Crystal record: CaB2O4 (I4/m)

This crystal was built from MgB2S4 (I4/m) by replacing S by O, then replacing Mg by Ca.

HSE06: hybrid DFT (VASP), gave the structure
r2SCAN: meta-GGA DFT (VASP), relaxed for itself
RPA@r2SCAN: random-phase approximation (VASP), at the HSE06 geometry

Computing times, on virtual CPUs of a shared Intel Xeon server
Method | k-points | One run
HSE06 (VASP) | 4×4×4 | 5 min on 4 CPUs
r2SCAN (VASP) | 7×7×7 | 3.2 min on 1 CPU
r2SCAN+D3(BJ) (VASP) | 7×7×7 | 2.9 min on 2 CPUs
mTASK (VASP) | 7×7×7 | 18 min on 1 CPU
r2SCAN0 (VASP) | 4×4×4 | 3.2 min on 4 CPUs
RPA@r2SCAN (VASP) | n/a | 24 min on 8 CPUs
HSE06+BSE (VASP) | 8×8×8 | 17 min on 16 CPUs
One run is the wall time to compute the 7-atom cell from scratch, at fixed geometry with those k-points, plus any analysis of its bands, orbitals and charges, which differs between methods. Semilocal runs correct the energies, forces and stresses of HSE06 (VASP) for a coarse k-mesh, and a single run's time leaves them out. The time of a method with +BSE in its name includes its semilocal bands and screening, but not the run whose gap it borrows. The RPA's time for a cell covers about twenty starts of its program, on the primitive cell and several k-meshes, which count as one run.

A machine-learned potential finds that this structure, once disturbed, distorts and gains at least 65 meV per atom. The RPA's numerical error is about 5 meV per atom in a crystal with a clear gap and 15 in one without, or at times three times that, so it doesn't resolve smaller differences. The HSE06 k-mesh is coarse, which can put its gap about 0.05 eV off.

data_CaB2O4
_symmetry_space_group_name_H-M 'I4/m'
_symmetry_Int_Tables_number 87
_cell_length_a 5.898
_cell_length_b 5.898
_cell_length_c 4.003
_cell_angle_alpha 90
_cell_angle_beta 90
_cell_angle_gamma 90
loop_
_atom_site_label
_atom_site_fract_x
_atom_site_fract_y
_atom_site_fract_z
B1 0 0.5 0.25
Ca1 0 0 0
O1 0.1376 0.3778 0

Ca has 4 O at 2.37 Å; B has 4 O at 1.48 Å.

Property | Method and value
Band gap (eV) | HSE06 gives 7.23, r2SCAN gives 6.16
Formation energy (eV/atom) | HSE06 gives −2.702, r2SCAN gives −2.785, RPA@r2SCAN gives −2.803
Volume per atom (Å³) | HSE06 gives 9.95, r2SCAN gives 9.78
Harmonic-mean electron mass (m_e) | HSE06 gives 0.880, r2SCAN gives 1.297
Harmonic-mean hole mass (m_e) | HSE06 gives 1.76, r2SCAN gives 1.81

In HSE06 the gap is indirect. Excitons were added by the Bethe-Salpeter equation (HSE06+BSE, in VASP), on PBEsol bands moved rigidly to the gap of HSE06. In tests, such excitons' binding energies lay up to 35% above those of published calculations. The ions are held still. In a polar crystal their screening weakens the real binding, at times severalfold if it is well under 1 eV. The equation's k-mesh and limited bands can put its refractive index 5% off, or 10% near the absorption edge. HSE06's gap is often 1 to 3 eV too narrow in a wide-gap crystal, and about 1 eV in a thin film, which puts the excitons too low by as much, and an index up to 15% too high. In HSE06+BSE, the lowest direct exciton's binding energy is 0.97 eV, the lowest bright exciton's energy is 6.35 eV and the mean refractive index at 589 nm is 1.73. The binding energy counts from the smallest direct gap, and that exciton is bright.

A sample of this composition has been made, with a cell that fits Pbcn (Machida, 1982).

At 0 K, PBEsol in the program VASP finds it unstable, with imaginary vibration at the zone centre (down to 144i cm⁻¹).